Relaxed structures: Ca3ZnO

In Ca3ZnO, every Ca atom was replaced by Sr or Ba. Each began in the structure of Ca3ZnO, and the atoms and the lattice relaxed within its symmetry.

Ca3ZnO (Pm-3m), relaxed in LDA (GPAW):
{"group": "Pm-3m", "cell": {"a": 4.7}, "sites": [["Ca", "3c", 0, 0.5, 0.5], ["O", "1b", 0.5, 0.5, 0.5], ["Zn", "1a", 0, 0, 0]]}

Ca3ZnO (Pm-3m), relaxed in SCAN (VASP):
{"group": "Pm-3m", "cell": {"a": 4.802}, "sites": [["Ca", "3c", 0, 0.5, 0.5], ["O", "1b", 0.5, 0.5, 0.5], ["Zn", "1a", 0, 0, 0]]}

Ca3ZnO (Pm-3m), relaxed in rMS-RPBEl (VASP):
{"group": "Pm-3m", "cell": {"a": 4.908}, "sites": [["Ca", "3c", 0, 0.5, 0.5], ["O", "1b", 0.5, 0.5, 0.5], ["Zn", "1a", 0, 0, 0]]}

Sr3ZnO (Pm-3m), unstable to distortion according to a learned potential, relaxed in PBEsol (our DFT code):
{"group": "Pm-3m", "cell": {"a": 5.1}, "sites": [["O", "1b", 0.5, 0.5, 0.5], ["Sr", "3c", 0, 0.5, 0.5], ["Zn", "1a", 0, 0, 0]]}

Sr3ZnO (Pm-3m), unstable to distortion according to a learned potential, relaxed in LDA (GPAW):
{"group": "Pm-3m", "cell": {"a": 5.032}, "sites": [["O", "1b", 0.5, 0.5, 0.5], ["Sr", "3c", 0, 0.5, 0.5], ["Zn", "1a", 0, 0, 0]]}

Sr3ZnO (Pm-3m), unstable to distortion according to a learned potential, relaxed in SCAN (VASP):
{"group": "Pm-3m", "cell": {"a": 5.147}, "sites": [["O", "1b", 0.5, 0.5, 0.5], ["Sr", "3c", 0, 0.5, 0.5], ["Zn", "1a", 0, 0, 0]]}

Sr3ZnO (Pm-3m), unstable to distortion according to a learned potential, relaxed in rMS-RPBEl (VASP):
{"group": "Pm-3m", "cell": {"a": 5.247}, "sites": [["O", "1b", 0.5, 0.5, 0.5], ["Sr", "3c", 0, 0.5, 0.5], ["Zn", "1a", 0, 0, 0]]}

Ba3ZnO (Pm-3m), unstable to distortion according to a learned potential, relaxed in PBEsol (our DFT code):
{"group": "Pm-3m", "cell": {"a": 5.37}, "sites": [["Ba", "3c", 0, 0.5, 0.5], ["O", "1b", 0.5, 0.5, 0.5], ["Zn", "1a", 0, 0, 0]]}

Ba3ZnO (Pm-3m), unstable to distortion according to a learned potential, relaxed in LDA (GPAW):
{"group": "Pm-3m", "cell": {"a": 5.327}, "sites": [["Ba", "3c", 0, 0.5, 0.5], ["O", "1b", 0.5, 0.5, 0.5], ["Zn", "1a", 0, 0, 0]]}

Ba3ZnO (Pm-3m), unstable to distortion according to a learned potential, relaxed in SCAN (VASP):
{"group": "Pm-3m", "cell": {"a": 5.446}, "sites": [["Ba", "3c", 0, 0.5, 0.5], ["O", "1b", 0.5, 0.5, 0.5], ["Zn", "1a", 0, 0, 0]]}

Ba3ZnO (Pm-3m), unstable to distortion according to a learned potential, relaxed in rMS-RPBEl (VASP):
{"group": "Pm-3m", "cell": {"a": 5.511}, "sites": [["Ba", "3c", 0, 0.5, 0.5], ["O", "1b", 0.5, 0.5, 0.5], ["Zn", "1a", 0, 0, 0]]}

Sr3ZnO (Pm-3m), held on the lattice of Ca3ZnO, relaxed in r2SCAN (our DFT code):
{"group": "Pm-3m", "cell": {"a": 4.803}, "sites": [["O", "1b", 0.5, 0.5, 0.5], ["Sr", "3c", 0, 0.5, 0.5], ["Zn", "1a", 0, 0, 0]]}

Sr3ZnO (Pm-3m), held on the lattice of Ca3ZnO, relaxed in PBEsol (our DFT code):
{"group": "Pm-3m", "cell": {"a": 4.765}, "sites": [["O", "1b", 0.5, 0.5, 0.5], ["Sr", "3c", 0, 0.5, 0.5], ["Zn", "1a", 0, 0, 0]]}

Sr3ZnO (Pm-3m), held on the lattice of Ca3ZnO, relaxed in LDA (GPAW):
{"group": "Pm-3m", "cell": {"a": 4.701}, "sites": [["O", "1b", 0.5, 0.5, 0.5], ["Sr", "3c", 0, 0.5, 0.5], ["Zn", "1a", 0, 0, 0]]}

Sr3ZnO (Pm-3m), held on the lattice of Ca3ZnO, relaxed in SCAN (VASP):
{"group": "Pm-3m", "cell": {"a": 4.802}, "sites": [["O", "1b", 0.5, 0.5, 0.5], ["Sr", "3c", 0, 0.5, 0.5], ["Zn", "1a", 0, 0, 0]]}

Sr3ZnO (Pm-3m), held on the lattice of Ca3ZnO, relaxed in rMS-RPBEl (VASP):
{"group": "Pm-3m", "cell": {"a": 4.906}, "sites": [["O", "1b", 0.5, 0.5, 0.5], ["Sr", "3c", 0, 0.5, 0.5], ["Zn", "1a", 0, 0, 0]]}
